Trigonal PtCu5Al from first principles

This crystal was modelled from NiCu5Al (R3m; itself made from Cu by substitution) by replacing Ni by Pt.

How was it computed?
We optimised the atoms and lattice with plane-wave PBEsol in our DFT code, keeping the symmetry. We then ran the hybrid HSE06 (our DFT code) and the hybrid HISS (our DFT code) on the result. For comparison we relaxed it with the machine-learned potential PET-OMat-S.

Computing times, on virtual CPUs of a shared AMD EPYC server
Method | k-points | One run
PBEsol (our DFT code) | 15×15×15 | 3.3 min on 1 CPU
r2SCAN (VASP) | 15×15×15 | not given
HISS (our DFT code) | 12×12×12 | 66 s on 16 CPUs
HSE06 (our DFT code) | 12×12×12 | 71 s on 16 CPUs
PET-OMat-S | n/a | under 1 s on 1 CPU
One run is the wall time to compute the 7-atom cell from scratch, at fixed geometry with those k-points, plus any analysis of its bands, orbitals and charges, which differs between methods.

HSE06 tends to make a metal's bands too wide and its moments too large, so a GGA is often nearer to measurement. HISS tends to make a metal's bands too wide and its moments too large, so a GGA is often nearer to measurement. HISS is a doubly range-separated hybrid on PBE, with exact exchange only at middle range. The density of states is a broadened average over interpolated bands, and can be 20% or more from the value at the Fermi level itself.

Where are the atoms?
data_PtCu5Al
_symmetry_space_group_name_H-M 'R3m'
_symmetry_Int_Tables_number 160
_cell_length_a 2.651
_cell_length_b 2.651
_cell_length_c 43.186
_cell_angle_alpha 90
_cell_angle_beta 90
_cell_angle_gamma 120
loop_
_atom_site_label
_atom_site_fract_x
_atom_site_fract_y
_atom_site_fract_z
Al1 0 0 0.859
Pt1 0 0 0.4277
Cu1 0 0 0.9985
Cu2 0 0 0.7107
Cu3 0 0 0.1451
Cu4 0 0 0.573
Cu5 0 0 0.2859

What does the calculation predict?
Formation energy (eV/atom): PBEsol gives −0.055, PET-OMat-S gives −0.070
Volume per atom (Å³): PBEsol gives 12.52, PET-OMat-S gives 12.98
Bulk modulus (GPa): PET-OMat-S gives 146
Density of states at E_F (states/eV per atom): PBEsol gives 0.36, HSE06 gives 0.26, HISS gives 0.25

It has no band gap in PBEsol. It has none in HISS or HSE06 either.

What is known of its stability?
At 0 K, PET-OMat-S finds no imaginary vibration at the zone centre.